Relaxed structures: CuZn

In CuZn, every Zn atom was replaced by Mg, Ag or Cd. Each began in the structure of CuZn, and the atoms and the lattice relaxed within its symmetry.

CuZn (Pm-3m), relaxed in AM05 (VASP):
{"group": "Pm-3m", "cell": {"a": 2.912}, "sites": [["Cu", "1a", 0, 0, 0], ["Zn", "1b", 0.5, 0.5, 0.5]]}

CuZn (Pm-3m), relaxed in optB88-vdW (SIESTA):
{"group": "Pm-3m", "cell": {"a": 2.946}, "sites": [["Cu", "1a", 0, 0, 0], ["Zn", "1b", 0.5, 0.5, 0.5]]}

CuMg (Pm-3m), relaxed in PBEsol (Quantum ESPRESSO):
{"group": "Pm-3m", "cell": {"a": 3.105}, "sites": [["Cu", "1a", 0, 0, 0], ["Mg", "1b", 0.5, 0.5, 0.5]]}

CuMg (Pm-3m), relaxed in AM05 (VASP):
{"group": "Pm-3m", "cell": {"a": 3.12}, "sites": [["Cu", "1a", 0, 0, 0], ["Mg", "1b", 0.5, 0.5, 0.5]]}

CuMg (Pm-3m), relaxed in r2SCAN (GPAW):
{"group": "Pm-3m", "cell": {"a": 3.125}, "sites": [["Cu", "1a", 0, 0, 0], ["Mg", "1b", 0.5, 0.5, 0.5]]}

CuMg (Pm-3m), relaxed in optB88-vdW (SIESTA):
{"group": "Pm-3m", "cell": {"a": 3.139}, "sites": [["Cu", "1a", 0, 0, 0], ["Mg", "1b", 0.5, 0.5, 0.5]]}

CuAg (Pm-3m), relaxed in AM05 (VASP):
{"group": "Pm-3m", "cell": {"a": 3.039}, "sites": [["Ag", "1b", 0.5, 0.5, 0.5], ["Cu", "1a", 0, 0, 0]]}

CuAg (Pm-3m), relaxed in optB88-vdW (SIESTA):
{"group": "Pm-3m", "cell": {"a": 3.109}, "sites": [["Ag", "1b", 0.5, 0.5, 0.5], ["Cu", "1a", 0, 0, 0]]}

CuCd (Pm-3m), unstable to distortion according to a learned potential, relaxed in PBEsol (Quantum ESPRESSO):
{"group": "Pm-3m", "cell": {"a": 3.126}, "sites": [["Cd", "1b", 0.5, 0.5, 0.5], ["Cu", "1a", 0, 0, 0]]}

CuCd (Pm-3m), unstable to distortion according to a learned potential, relaxed in AM05 (VASP):
{"group": "Pm-3m", "cell": {"a": 3.137}, "sites": [["Cd", "1b", 0.5, 0.5, 0.5], ["Cu", "1a", 0, 0, 0]]}

CuCd (Pm-3m), unstable to distortion according to a learned potential, relaxed in optB88-vdW (SIESTA):
{"group": "Pm-3m", "cell": {"a": 3.188}, "sites": [["Cd", "1b", 0.5, 0.5, 0.5], ["Cu", "1a", 0, 0, 0]]}

CuCd (Pm-3m), held on the lattice of CuZn, relaxed in PBEsol (Quantum ESPRESSO):
{"group": "Pm-3m", "cell": {"a": 2.903}, "sites": [["Cd", "1b", 0.5, 0.5, 0.5], ["Cu", "1a", 0, 0, 0]]}

CuCd (Pm-3m), held on the lattice of CuZn, relaxed in AM05 (VASP):
{"group": "Pm-3m", "cell": {"a": 2.912}, "sites": [["Cd", "1b", 0.5, 0.5, 0.5], ["Cu", "1a", 0, 0, 0]]}

CuCd (Pm-3m), held on the lattice of CuZn, relaxed in r2SCAN (GPAW):
{"group": "Pm-3m", "cell": {"a": 2.927}, "sites": [["Cd", "1b", 0.5, 0.5, 0.5], ["Cu", "1a", 0, 0, 0]]}

CuCd (Pm-3m), held on the lattice of CuZn, relaxed in optB88-vdW (SIESTA):
{"group": "Pm-3m", "cell": {"a": 2.946}, "sites": [["Cd", "1b", 0.5, 0.5, 0.5], ["Cu", "1a", 0, 0, 0]]}
